Crystal record: LuScGa4S8 (C2/m)

This crystal was modelled from ScIn2S4 (Imma) by replacing 50% of the Sc by Lu in an ordered pattern, then replacing In by Ga.

How was it computed?
Structure relaxed by PBEsol in our DFT code. Relaxed separately: the hybrid HSE06 (our DFT code) and the machine-learned potential PET-MAD-S 1.6.

Computing times, on virtual CPUs of a shared AMD EPYC server
Method | k-points | One run
PBEsol (our DFT code) | 5×5×5 | 58 s on 1 CPU
r2SCAN (our DFT code) | 5×5×5 | 72 s on 1 CPU
TM (VASP) | 5×5×5 | not given
HISS (our DFT code) | 5×5×5 | 54 s on 8 CPUs
HSE06 (our DFT code) | 5×5×5 | 56 s on 8 CPUs
PET-MAD-S 1.6 | n/a | under 1 s on 1 CPU
One run is the wall time to compute the 14-atom cell from scratch, at fixed geometry with those k-points, plus any analysis of its bands, orbitals and charges, which differs between methods.

The formation energy's elemental references include the S8 molecule. HSE06 tends to make a metal's bands too wide and its moments too large, so a GGA is often nearer to measurement. The density of states is a broadened average over interpolated bands, and can be 20% or more from the value at the Fermi level itself.

Where are the atoms?
{"space_group": "C2/m (No. 12)", "abc_angstrom": [12.832, 7.268, 7.406], "angles": [90, 124.97, 90], "sites": [["S", "8j", 0.4927, 0.2509, 0.2487], ["S", "4i", 0.25, 0, 0.2356], ["S", "4i", 0.7558, 0, 0.2417], ["Lu", "2a", 0, 0, 0], ["Sc", "2c", 0, 0, 0.5], ["Ga", "4e", 0.25, 0.25, 0], ["Ga", "4i", 0.3686, 0, 0.6188]]}

What is known of its stability?
At 0 K, PBEsol finds no imaginary vibration at the zone centre.

What does the calculation predict?
Property | PBEsol | HSE06 | PET-MAD-S 1.6
Formation energy (eV/atom) | −1.043 | −1.106 | −1.184
Volume per atom (Å³) | 20.22 | 20.72 | 20.68
Bulk modulus (GPa) | 74 | n/a | 71
Density of states within 0.4 eV of E_F (states/eV per atom) | 0.30 | 0.26 | n/a
Shear modulus (GPa) | 24 | n/a | 27
Debye temperature from elasticity (K) | 287 | n/a | 305

It has no band gap in PBEsol. It has none in HISS or HSE06 either.